Relaxed structures: YLuAsBi

The amount of S in YLuAsBi was varied, by putting it in place of one Bi atom in cells of 28 and 16 atoms. In each cell the atoms and the lattice relaxed.

S substituting for Bi in YLuAsBi (R3m), 14.3% S, relaxed in PBE (VASP):
{"group": "R3", "cell": {"a": 11.116, "c": 20.836}, "sites": [["As", "3a", 0, 0, 0.5378], ["As", "9b", 0.044, 0.8074, 0.2045], ["As", "9b", 0.141, 0.4303, 0.5375], ["Bi", "9b", 0.0489, 0.8098, 0.7002], ["Bi", "9b", 0.1435, 0.4278, 0.0341], ["Lu", "3a", 0, 0, 0.2772], ["Lu", "9b", 0.0445, 0.818, 0.9479], ["Lu", "9b", 0.1418, 0.4268, 0.2772], ["S", "3a", 0, 0, 0.0323], ["Y", "3a", 0, 0, 0.7936], ["Y", "9b", 0.0478, 0.8084, 0.461], ["Y", "9b", 0.1491, 0.4372, 0.7905]]}

S substituting for Bi in YLuAsBi (R3m), 25% S, relaxed in PBE (VASP):
{"group": "R3m", "cell": {"a": 8.358, "c": 20.676}, "sites": [["As", "3a", 0, 0, 0.7525], ["As", "9b", 0.1667, 0.3335, 0.0852], ["Bi", "9b", 0.1668, 0.3336, 0.5814], ["Lu", "3a", 0, 0, 0.4919], ["Lu", "9b", 0.1721, 0.3441, 0.8279], ["S", "3a", 0, 0, 0.2465], ["Y", "3a", 0, 0, 0.0081], ["Y", "9b", 0.0058, 0.5029, 0.0059]]}
